Nb2Cr3Fe (R-3m)

The starting structure is a calculated one from the Alexandria database (agm005845930).

We optimised the atoms and lattice with plane-wave PBEsol in VASP, keeping the symmetry. We then ran all-electron LDA (FLEUR) on the result. For comparison we relaxed it with the machine-learned potential MACE-MPA-0 and r2SCAN (VASP).

Computing times, on virtual CPUs of a shared AMD EPYC server
Method | k-points | One run
PBEsol (VASP) | 10×10×10 | not given
LDA (FLEUR) | 10×10×10 | 27 min on 6 CPUs
r2SCAN (VASP) | 10×10×10 | not given
MACE-MPA-0 | n/a | under 1 s on 1 CPU
PBEsol+DMFT (w2dynamics) | 12×12×12 | not given
One run is the wall time to compute the 6-atom cell from scratch, at fixed geometry with those k-points, plus any analysis of its bands, orbitals and charges, which differs between methods. DMFT's k-points and times are for primitive cells, which can have fewer atoms, and one run covers its bands and all the iterations of its loop.

The density of states is a broadened average over interpolated bands, and can be 20% or more from the value at the Fermi level itself. The spins were started parallel, and another order may lie lower.

The crystal is trigonal (R-3m). Its primitive cell in POSCAR format:
Nb2Cr3Fe
1.0
2.3783 1.3731 4.0389
-2.3783 1.3731 4.0389
0 -2.7463 4.0389
Cr Fe Nb
3 1 2
Direct
0 0 0.5
0.5 0 0
0 0.5 0
0 0 0
0.3748 0.3748 0.3748
0.6252 0.6252 0.6252

Property | Method and value
Formation energy (eV/atom) | PBEsol gives −0.059, MACE-MPA-0 gives −0.052
Spin moment per atom (μB) | PBEsol gives 0.24, r2SCAN gives 0.57, LDA gives 0.00
Volume per atom (Å³) | PBEsol gives 13.19, MACE-MPA-0 gives 13.87
Bulk modulus (GPa) | MACE-MPA-0 gives 181
Density of states at E_F (states/eV per atom) | PBEsol gives 1.43, r2SCAN gives 0.73, LDA gives 1.61

It has no band gap in PBEsol, and the states at the Fermi level are mainly Cr d, Fe d and Nb d. Dynamical mean-field theory (PBEsol+DMFT in w2dynamics; U = 4.5 eV and J = 0.7 eV on Cr d; U = 6.6 eV and J = 0.82 eV on Fe d; U = 3 eV and J = 0.48 eV on Nb d) describes the paramagnet at 600 K. Such results depend on U and J. The paramagnet is a Fermi liquid. It has a mass enhancement of 1.4 and no large unscreened d moment.

At 0 K, MACE-MPA-0 finds no imaginary vibration in a supercell of 48 atoms.